Crystal record: Ni7Si3 (C2/m)

The starting structure is a calculated one from the Alexandria database (agm003291130).

The geometry is from r2SCAN (VASP, 450 eV cutoff) under symmetry constraints. Values from PBEsol (VASP) and the machine-learned potential PET-OMat-S follow a separate relaxation.

Computing times, on virtual CPUs of a shared Intel Xeon server
Method | k-points | One run
r2SCAN (VASP) | 10×10×7 | 5.1 min on 12 CPUs
PBEsol (VASP) | 10×10×7 | 2.2 min on 4 CPUs
PET-OMat-S | n/a | under 1 s on 1 CPU
One run is the wall time to compute the 10-atom cell from scratch, at fixed geometry with those k-points, plus any analysis of its bands, orbitals and charges, which differs between methods.

The properties listed below are for a state with no moment on Ni. The density of states is a broadened average over interpolated bands, and can be 20% or more from the value at the Fermi level itself.

The crystal is monoclinic (C2/m). Its primitive cell in JSON:
{"lattice_angstrom": [[6.1354, -1.8205, 0.0152], [6.1354, 1.8205, 0.0152], [-1.1693, 0.0, 4.7412]], "species": ["Si", "Si", "Si", "Ni", "Ni", "Ni", "Ni", "Ni", "Ni", "Ni"], "fractional": [[0.0, 0.0, 0.5], [0.1909, 0.1909, 0.1613], [0.8091, 0.8091, 0.8387], [0.0, 0.0, 0.0], [0.2065, 0.2065, 0.642], [0.7935, 0.7935, 0.358], [0.3785, 0.3785, 0.1256], [0.6215, 0.6215, 0.8744], [0.416, 0.416, 0.6503], [0.584, 0.584, 0.3497]]}

Method | Formation energy (eV/atom) | Volume per atom (Å³) | Bulk modulus (GPa) | Density of states at E_F (states/eV per atom)
r2SCAN | −0.467 | 10.60 | n/a | 0.51
PBEsol | −0.560 | 10.56 | n/a | 0.53
PET-OMat-S | −0.487 | 10.90 | 199 | n/a

It has no band gap in r2SCAN, and the states at the Fermi level are mainly Ni d.

At 0 K, PET-OMat-S finds no imaginary vibration in a supercell of 80 atoms.